Relaxed structures: AuCo2BiO4

Biaxial strain was applied to AuCo2BiO4 in the (001) plane. Positive strain is tensile. Indices refer to the conventional cell of the ordered crystal (C2/m). The atoms and the rest of the lattice relaxed, so that the only stress is the imposed one.

AuCo2BiO4 (C2/m), -1% biaxial strain in the (001) plane, relaxed in PBEsol (VASP):
{"group": "C2/m", "cell": {"a": 13.05, "b": 2.924, "c": 4.989, "beta": 96.66}, "sites": [["Au", "2d", 0, 0.5, 0.5], ["Bi", "2a", 0, 0, 0], ["Co", "4i", 0.2496, 0, 0.7481], ["O", "4i", 0.1791, 0, 0.0629], ["O", "4i", 0.1798, 0.5, 0.5622]]}

AuCo2BiO4 (C2/m), -2% biaxial strain in the (001) plane, relaxed in PBEsol (VASP):
{"group": "C2/m", "cell": {"a": 12.918, "b": 2.894, "c": 5.025, "beta": 96.05}, "sites": [["Au", "2d", 0, 0.5, 0.5], ["Bi", "2a", 0, 0, 0], ["Co", "4i", 0.2495, 0, 0.748], ["O", "4i", 0.179, 0.5, 0.5629], ["O", "4i", 0.179, 0, 0.0641]]}

AuCo2BiO4 (C2/m), -3% biaxial strain in the (001) plane, relaxed in PBEsol (VASP):
{"group": "C2/m", "cell": {"a": 12.788, "b": 2.865, "c": 5.061, "beta": 95.34}, "sites": [["Au", "2d", 0, 0.5, 0.5], ["Bi", "2a", 0, 0, 0], ["Co", "4i", 0.2493, 0, 0.7478], ["O", "4i", 0.1782, 0.5, 0.5638], ["O", "4i", 0.1789, 0, 0.0656]]}

AuCo2BiO4 (C2/m), -3% biaxial strain in the (001) plane, other dimensions held, relaxed in PBEsol (VASP):
{"group": "C2/m", "cell": {"a": 12.787, "b": 2.865, "c": 4.952, "beta": 96.95}, "sites": [["Au", "2d", 0, 0.5, 0.5], ["Bi", "2a", 0, 0, 0], ["Co", "4i", 0.2493, 0, 0.748], ["O", "4i", 0.1775, 0.5, 0.5599], ["O", "4i", 0.1783, 0, 0.0619]]}
